Relaxed structures: K2SiAs2

In K2SiAs2, one Si atom in 10 was replaced by Al, Ga or Sn. All runs used one cell of 50 atoms, in which the atoms and the lattice relaxed.

Al substituting for Si in K2SiAs2 (Ibam), 1 in 10, relaxed in r2SCAN (our DFT code):
{"group": "C2", "cell": {"a": 20.303, "b": 13.327, "c": 14.52, "beta": 130.78}, "sites": [["Al", "2b", 0, 0.2503, 0.5], ["As", "4c", 0.0168, 0.8485, 0.15], ["As", "4c", 0.0189, 0.1496, 0.6595], ["As", "4c", 0.0823, 0.3486, 0.2479], ["As", "4c", 0.0827, 0.6507, 0.7489], ["As", "4c", 0.1171, 0.6494, 0.0504], ["As", "4c", 0.124, 0.3512, 0.555], ["As", "4c", 0.1824, 0.8492, 0.649], ["As", "4c", 0.1826, 0.1514, 0.1493], ["As", "4c", 0.2175, 0.8486, 0.9513], ["As", "4c", 0.2182, 0.1529, 0.4523], ["K", "4c", 0.0161, 0.8954, 0.6504], ["K", "4c", 0.0168, 0.1052, 0.1498], ["K", "4c", 0.084, 0.3944, 0.7497], ["K", "4c", 0.0846, 0.6057, 0.2516], ["K", "4c", 0.1157, 0.3937, 0.0484], ["K", "4c", 0.117, 0.6046, 0.5496], ["K", "4c", 0.1827, 0.1061, 0.6508], ["K", "4c", 0.1839, 0.8934, 0.1521], ["K", "4c", 0.2146, 0.1055, 0.9486], ["K", "4c", 0.2162, 0.8961, 0.4496], ["Si", "2a", 0, 0.7487, 0], ["Si", "4c", 0.0992, 0.2507, 0.4011], ["Si", "4c", 0.1002, 0.7493, 0.9003], ["Si", "4c", 0.1999, 0.75, 0.7999], ["Si", "4c", 0.2001, 0.2505, 0.3005]]}

Al substituting for Si in K2SiAs2 (Ibam), 1 in 10, relaxed in PBEsol (our DFT code):
{"group": "C2", "cell": {"a": 20.213, "b": 13.216, "c": 14.447, "beta": 131.02}, "sites": [["Al", "2b", 0, 0.2503, 0.5], ["As", "4c", 0.017, 0.8504, 0.1502], ["As", "4c", 0.0194, 0.148, 0.6604], ["As", "4c", 0.082, 0.3503, 0.2475], ["As", "4c", 0.0825, 0.6489, 0.7486], ["As", "4c", 0.1172, 0.6474, 0.0504], ["As", "4c", 0.1246, 0.3527, 0.5559], ["As", "4c", 0.1821, 0.851, 0.6486], ["As", "4c", 0.1825, 0.1496, 0.1491], ["As", "4c", 0.2176, 0.8505, 0.9514], ["As", "4c", 0.2186, 0.1512, 0.4529], ["K", "4c", 0.016, 0.8948, 0.6505], ["K", "4c", 0.0168, 0.106, 0.15], ["K", "4c", 0.0838, 0.3937, 0.7495], ["K", "4c", 0.0846, 0.6063, 0.2515], ["K", "4c", 0.1158, 0.3928, 0.0485], ["K", "4c", 0.117, 0.6052, 0.5496], ["K", "4c", 0.1825, 0.1067, 0.6507], ["K", "4c", 0.1838, 0.8926, 0.1519], ["K", "4c", 0.2147, 0.1063, 0.9489], ["K", "4c", 0.2164, 0.8956, 0.4496], ["Si", "2a", 0, 0.7486, 0], ["Si", "4c", 0.0993, 0.2507, 0.4011], ["Si", "4c", 0.1002, 0.7493, 0.9003], ["Si", "4c", 0.1998, 0.75, 0.7998], ["Si", "4c", 0.2001, 0.2505, 0.3005]]}

Al substituting for Si in K2SiAs2 (Ibam), 1 in 10, relaxed in HSE06 (VASP):
{"group": "C2", "cell": {"a": 20.356, "b": 13.325, "c": 14.563, "beta": 130.67}, "sites": [["Al", "2b", 0, 0.2502, 0.5], ["As", "4c", 0.0162, 0.8479, 0.1491], ["As", "4c", 0.018, 0.1502, 0.6587], ["As", "4c", 0.0829, 0.3482, 0.2489], ["As", "4c", 0.0833, 0.6512, 0.7498], ["As", "4c", 0.1166, 0.6499, 0.0495], ["As", "4c", 0.1234, 0.3505, 0.554], ["As", "4c", 0.1829, 0.8486, 0.6497], ["As", "4c", 0.1833, 0.1519, 0.1504], ["As", "4c", 0.2169, 0.848, 0.9503], ["As", "4c", 0.2179, 0.1537, 0.4517], ["K", "4c", 0.0157, 0.8952, 0.6503], ["K", "4c", 0.0163, 0.105, 0.1494], ["K", "4c", 0.0845, 0.3945, 0.7501], ["K", "4c", 0.0848, 0.6058, 0.2517], ["K", "4c", 0.1155, 0.3938, 0.0479], ["K", "4c", 0.1166, 0.6047, 0.5491], ["K", "4c", 0.183, 0.1059, 0.6514], ["K", "4c", 0.1839, 0.8932, 0.1523], ["K", "4c", 0.2143, 0.1055, 0.9485], ["K", "4c", 0.216, 0.8965, 0.4488], ["Si", "2a", 0, 0.7486, 0], ["Si", "4c", 0.0995, 0.2507, 0.4007], ["Si", "4c", 0.1002, 0.7492, 0.9004], ["Si", "4c", 0.1999, 0.75, 0.7999], ["Si", "4c", 0.2002, 0.2506, 0.3004]]}

Al substituting for Si in K2SiAs2 (Ibam), 1 in 10, relaxed in LDA (CP2K):
{"group": "C2", "cell": {"a": 19.998, "b": 12.965, "c": 14.273, "beta": 131.51}, "sites": [["Al", "2b", 0, 0.2503, 0.5], ["As", "4c", 0.0177, 0.8522, 0.1513], ["As", "4c", 0.0204, 0.1463, 0.6612], ["As", "4c", 0.0811, 0.3523, 0.2466], ["As", "4c", 0.0818, 0.647, 0.7473], ["As", "4c", 0.118, 0.6455, 0.0515], ["As", "4c", 0.125, 0.3544, 0.5572], ["As", "4c", 0.1815, 0.853, 0.6474], ["As", "4c", 0.1817, 0.1477, 0.1482], ["As", "4c", 0.2183, 0.8524, 0.9523], ["As", "4c", 0.2191, 0.1493, 0.4541], ["K", "4c", 0.0151, 0.8945, 0.6492], ["K", "4c", 0.0158, 0.1062, 0.1488], ["K", "4c", 0.0848, 0.3932, 0.7506], ["K", "4c", 0.0853, 0.6064, 0.2525], ["K", "4c", 0.1151, 0.3925, 0.0474], ["K", "4c", 0.1162, 0.6056, 0.5483], ["K", "4c", 0.1833, 0.1071, 0.652], ["K", "4c", 0.184, 0.8928, 0.1523], ["K", "4c", 0.2144, 0.1063, 0.9485], ["K", "4c", 0.2157, 0.8954, 0.4482], ["Si", "2a", 0, 0.7485, 0], ["Si", "4c", 0.0991, 0.2507, 0.4013], ["Si", "4c", 0.1002, 0.7494, 0.9002], ["Si", "4c", 0.1999, 0.75, 0.7997], ["Si", "4c", 0.2, 0.2505, 0.3007]]}

Ga substituting for Si in K2SiAs2 (Ibam), 1 in 10, relaxed in r2SCAN (our DFT code):
{"group": "C2", "cell": {"a": 20.343, "b": 13.327, "c": 14.544, "beta": 130.94}, "sites": [["As", "4c", 0.0169, 0.8483, 0.15], ["As", "4c", 0.0171, 0.149, 0.6589], ["As", "4c", 0.0827, 0.6504, 0.7497], ["As", "4c", 0.083, 0.3489, 0.247], ["As", "4c", 0.1174, 0.6497, 0.0512], ["As", "4c", 0.1239, 0.3516, 0.5529], ["As", "4c", 0.182, 0.8495, 0.6501], ["As", "4c", 0.1828, 0.1515, 0.1483], ["As", "4c", 0.2178, 0.8481, 0.9526], ["As", "4c", 0.2193, 0.153, 0.4515], ["Ga", "2b", 0, 0.2502, 0.5], ["K", "4c", 0.016, 0.8948, 0.6506], ["K", "4c", 0.0171, 0.1053, 0.1493], ["K", "4c", 0.0828, 0.3929, 0.7461], ["K", "4c", 0.0849, 0.6054, 0.2518], ["K", "4c", 0.1158, 0.3941, 0.0473], ["K", "4c", 0.1166, 0.6051, 0.5498], ["K", "4c", 0.1803, 0.1075, 0.6487], ["K", "4c", 0.184, 0.8936, 0.1527], ["K", "4c", 0.2146, 0.1048, 0.9482], ["K", "4c", 0.2156, 0.8965, 0.4502], ["Si", "2a", 0, 0.7487, 0], ["Si", "4c", 0.1003, 0.7492, 0.901], ["Si", "4c", 0.1004, 0.2507, 0.3999], ["Si", "4c", 0.1998, 0.7499, 0.8009], ["Si", "4c", 0.2007, 0.2508, 0.2995]]}

Ga substituting for Si in K2SiAs2 (Ibam), 1 in 10, relaxed in PBEsol (our DFT code):
{"group": "C2", "cell": {"a": 20.252, "b": 13.214, "c": 14.471, "beta": 131.18}, "sites": [["As", "4c", 0.0171, 0.8502, 0.1502], ["As", "4c", 0.0176, 0.1476, 0.6595], ["As", "4c", 0.0825, 0.6486, 0.7493], ["As", "4c", 0.0828, 0.3507, 0.2467], ["As", "4c", 0.1176, 0.6478, 0.0514], ["As", "4c", 0.1242, 0.353, 0.5537], ["As", "4c", 0.1817, 0.8514, 0.6497], ["As", "4c", 0.1826, 0.1497, 0.148], ["As", "4c", 0.2179, 0.85, 0.9528], ["As", "4c", 0.2195, 0.1512, 0.4519], ["Ga", "2b", 0, 0.2502, 0.5], ["K", "4c", 0.016, 0.8943, 0.6505], ["K", "4c", 0.017, 0.1061, 0.1495], ["K", "4c", 0.0827, 0.3922, 0.7461], ["K", "4c", 0.0849, 0.6061, 0.2517], ["K", "4c", 0.1159, 0.3933, 0.0474], ["K", "4c", 0.1167, 0.6057, 0.5498], ["K", "4c", 0.1803, 0.1081, 0.6486], ["K", "4c", 0.184, 0.8929, 0.1525], ["K", "4c", 0.2146, 0.1056, 0.9484], ["K", "4c", 0.2159, 0.8958, 0.4501], ["Si", "2a", 0, 0.7486, 0], ["Si", "4c", 0.1002, 0.7492, 0.9009], ["Si", "4c", 0.1005, 0.2507, 0.3999], ["Si", "4c", 0.1997, 0.7499, 0.8008], ["Si", "4c", 0.2007, 0.2508, 0.2995]]}

Ga substituting for Si in K2SiAs2 (Ibam), 1 in 10, relaxed in HSE06 (our DFT code):
{"group": "C2", "cell": {"a": 20.42, "b": 13.341, "c": 14.598, "beta": 130.86}, "sites": [["As", "4c", 0.0162, 0.8478, 0.149], ["As", "4c", 0.0164, 0.1496, 0.6583], ["As", "4c", 0.0833, 0.6509, 0.7505], ["As", "4c", 0.0837, 0.3484, 0.248], ["As", "4c", 0.1168, 0.6501, 0.0502], ["As", "4c", 0.1235, 0.3509, 0.5521], ["As", "4c", 0.1825, 0.8489, 0.6508], ["As", "4c", 0.1835, 0.152, 0.1495], ["As", "4c", 0.2171, 0.8476, 0.9515], ["As", "4c", 0.2188, 0.1538, 0.4508], ["Ga", "2b", 0, 0.2501, 0.5], ["K", "4c", 0.0158, 0.8946, 0.6506], ["K", "4c", 0.0168, 0.1052, 0.1492], ["K", "4c", 0.0832, 0.3931, 0.7467], ["K", "4c", 0.085, 0.6057, 0.2517], ["K", "4c", 0.1157, 0.394, 0.0472], ["K", "4c", 0.1165, 0.6052, 0.5494], ["K", "4c", 0.1807, 0.1073, 0.6492], ["K", "4c", 0.184, 0.8933, 0.1528], ["K", "4c", 0.2143, 0.105, 0.9482], ["K", "4c", 0.2156, 0.8967, 0.4496], ["Si", "2a", 0, 0.7486, 0], ["Si", "4c", 0.1003, 0.7491, 0.9009], ["Si", "4c", 0.1006, 0.2508, 0.3997], ["Si", "4c", 0.1997, 0.7499, 0.8008], ["Si", "4c", 0.2008, 0.2508, 0.2995]]}

Ga substituting for Si in K2SiAs2 (Ibam), 1 in 10, relaxed in LDA (CP2K):
{"group": "C2", "cell": {"a": 20.039, "b": 12.963, "c": 14.299, "beta": 131.68}, "sites": [["As", "4c", 0.0178, 0.852, 0.1514], ["As", "4c", 0.0184, 0.1455, 0.6605], ["As", "4c", 0.0818, 0.6466, 0.7483], ["As", "4c", 0.082, 0.3526, 0.2458], ["As", "4c", 0.1184, 0.6459, 0.0526], ["As", "4c", 0.1249, 0.3549, 0.5551], ["As", "4c", 0.1811, 0.8533, 0.6486], ["As", "4c", 0.1819, 0.1477, 0.1471], ["As", "4c", 0.2187, 0.8519, 0.9539], ["As", "4c", 0.2201, 0.1494, 0.4531], ["Ga", "2b", 0, 0.2501, 0.5], ["K", "4c", 0.0151, 0.8938, 0.6492], ["K", "4c", 0.0162, 0.1064, 0.1483], ["K", "4c", 0.0836, 0.3917, 0.7467], ["K", "4c", 0.0856, 0.6062, 0.2527], ["K", "4c", 0.1152, 0.393, 0.0463], ["K", "4c", 0.1158, 0.6061, 0.5484], ["K", "4c", 0.1807, 0.1085, 0.6498], ["K", "4c", 0.1842, 0.893, 0.153], ["K", "4c", 0.2143, 0.1056, 0.9478], ["K", "4c", 0.215, 0.8956, 0.4487], ["Si", "2a", 0, 0.7485, 0], ["Si", "4c", 0.1003, 0.7492, 0.9009], ["Si", "4c", 0.1004, 0.2508, 0.4001], ["Si", "4c", 0.1998, 0.7499, 0.8008], ["Si", "4c", 0.2006, 0.2508, 0.2996]]}

Sn substituting for Si in K2SiAs2 (Ibam), 1 in 10, relaxed in r2SCAN (our DFT code):
{"group": "C2", "cell": {"a": 20.505, "b": 13.335, "c": 14.636, "beta": 131.35}, "sites": [["As", "4c", 0.0133, 0.1449, 0.6619], ["As", "4c", 0.016, 0.8492, 0.1486], ["As", "4c", 0.0833, 0.6499, 0.7517], ["As", "4c", 0.0859, 0.3507, 0.2476], ["As", "4c", 0.1166, 0.6491, 0.0507], ["As", "4c", 0.1273, 0.3552, 0.5502], ["As", "4c", 0.1816, 0.8503, 0.652], ["As", "4c", 0.1843, 0.1505, 0.1484], ["As", "4c", 0.2171, 0.8488, 0.9526], ["As", "4c", 0.2204, 0.1514, 0.4491], ["K", "4c", 0.0168, 0.8921, 0.6507], ["K", "4c", 0.0185, 0.106, 0.1461], ["K", "4c", 0.0826, 0.3944, 0.7558], ["K", "4c", 0.0829, 0.6066, 0.2513], ["K", "4c", 0.1155, 0.6077, 0.5501], ["K", "4c", 0.1162, 0.3936, 0.0488], ["K", "4c", 0.183, 0.8939, 0.1512], ["K", "4c", 0.1891, 0.1057, 0.6509], ["K", "4c", 0.2114, 0.8952, 0.4493], ["K", "4c", 0.2154, 0.1048, 0.9487], ["Si", "2a", 0, 0.7489, 0], ["Si", "4c", 0.1005, 0.7494, 0.902], ["Si", "4c", 0.1039, 0.2508, 0.3975], ["Si", "4c", 0.1997, 0.7498, 0.8023], ["Si", "4c", 0.2022, 0.2507, 0.2984], ["Sn", "2b", 0, 0.2497, 0.5]]}

Sn substituting for Si in K2SiAs2 (Ibam), 1 in 10, relaxed in PBEsol (our DFT code):
{"group": "C2", "cell": {"a": 20.419, "b": 13.231, "c": 14.564, "beta": 131.62}, "sites": [["As", "4c", 0.013, 0.1428, 0.6618], ["As", "4c", 0.0158, 0.8513, 0.1484], ["As", "4c", 0.0834, 0.6479, 0.7519], ["As", "4c", 0.0862, 0.3528, 0.2479], ["As", "4c", 0.1165, 0.647, 0.0505], ["As", "4c", 0.1273, 0.3572, 0.5499], ["As", "4c", 0.1816, 0.8522, 0.652], ["As", "4c", 0.1843, 0.1484, 0.1485], ["As", "4c", 0.217, 0.8511, 0.9524], ["As", "4c", 0.2202, 0.1491, 0.4488], ["K", "4c", 0.0167, 0.8912, 0.6505], ["K", "4c", 0.0182, 0.1069, 0.146], ["K", "4c", 0.0825, 0.3939, 0.7559], ["K", "4c", 0.0828, 0.6075, 0.2515], ["K", "4c", 0.1154, 0.6086, 0.5498], ["K", "4c", 0.116, 0.3927, 0.0487], ["K", "4c", 0.1832, 0.8931, 0.1515], ["K", "4c", 0.1893, 0.1062, 0.6508], ["K", "4c", 0.2113, 0.8942, 0.449], ["K", "4c", 0.2153, 0.1058, 0.9484], ["Si", "2a", 0, 0.7489, 0], ["Si", "4c", 0.1006, 0.7495, 0.9021], ["Si", "4c", 0.1039, 0.2508, 0.3975], ["Si", "4c", 0.1997, 0.7499, 0.8024], ["Si", "4c", 0.2023, 0.2506, 0.2984], ["Sn", "2b", 0, 0.2496, 0.5]]}

Sn substituting for Si in K2SiAs2 (Ibam), 1 in 10, relaxed in HSE06 (VASP):
{"group": "C2", "cell": {"a": 20.554, "b": 13.33, "c": 14.677, "beta": 131.24}, "sites": [["As", "4c", 0.0128, 0.1458, 0.6611], ["As", "4c", 0.0152, 0.8487, 0.1475], ["As", "4c", 0.084, 0.6503, 0.7527], ["As", "4c", 0.0866, 0.3502, 0.2487], ["As", "4c", 0.116, 0.6496, 0.0498], ["As", "4c", 0.1268, 0.3543, 0.5497], ["As", "4c", 0.1822, 0.8497, 0.6528], ["As", "4c", 0.1849, 0.151, 0.1495], ["As", "4c", 0.2165, 0.8483, 0.9515], ["As", "4c", 0.2197, 0.1519, 0.4483], ["K", "4c", 0.0165, 0.8921, 0.6503], ["K", "4c", 0.0179, 0.1061, 0.1459], ["K", "4c", 0.083, 0.6068, 0.2518], ["K", "4c", 0.0832, 0.3943, 0.7569], ["K", "4c", 0.1153, 0.6076, 0.5495], ["K", "4c", 0.1157, 0.3935, 0.0487], ["K", "4c", 0.1834, 0.8939, 0.1518], ["K", "4c", 0.19, 0.1056, 0.6517], ["K", "4c", 0.2112, 0.8952, 0.4485], ["K", "4c", 0.2148, 0.1049, 0.9483], ["Si", "2a", 0, 0.7489, 0], ["Si", "4c", 0.1006, 0.7494, 0.9021], ["Si", "4c", 0.1039, 0.2508, 0.3976], ["Si", "4c", 0.1997, 0.7499, 0.8022], ["Si", "4c", 0.2023, 0.2507, 0.2986], ["Sn", "2b", 0, 0.2496, 0.5]]}

Sn substituting for Si in K2SiAs2 (Ibam), 1 in 10, relaxed in LDA (CP2K):
{"group": "C2", "cell": {"a": 20.205, "b": 12.985, "c": 14.392, "beta": 132.11}, "sites": [["As", "4c", 0.0137, 0.1411, 0.6621], ["As", "4c", 0.0165, 0.8533, 0.1494], ["As", "4c", 0.0827, 0.6461, 0.7507], ["As", "4c", 0.0856, 0.3548, 0.2471], ["As", "4c", 0.117, 0.6451, 0.0513], ["As", "4c", 0.1274, 0.3588, 0.5509], ["As", "4c", 0.1809, 0.854, 0.6509], ["As", "4c", 0.1836, 0.1465, 0.1474], ["As", "4c", 0.2176, 0.8531, 0.9532], ["As", "4c", 0.2208, 0.1471, 0.4498], ["K", "4c", 0.0158, 0.8909, 0.649], ["K", "4c", 0.0173, 0.1072, 0.1451], ["K", "4c", 0.083, 0.3935, 0.7574], ["K", "4c", 0.0835, 0.6078, 0.2528], ["K", "4c", 0.1144, 0.6088, 0.5487], ["K", "4c", 0.1151, 0.3924, 0.0476], ["K", "4c", 0.184, 0.8931, 0.1523], ["K", "4c", 0.1906, 0.1064, 0.6517], ["K", "4c", 0.2108, 0.8938, 0.4477], ["K", "4c", 0.2147, 0.1061, 0.9472], ["Si", "2a", 0, 0.7489, 0], ["Si", "4c", 0.1005, 0.7496, 0.902], ["Si", "4c", 0.1038, 0.2508, 0.3977], ["Si", "4c", 0.1998, 0.7499, 0.8024], ["Si", "4c", 0.2023, 0.2505, 0.2985], ["Sn", "2b", 0, 0.2494, 0.5]]}
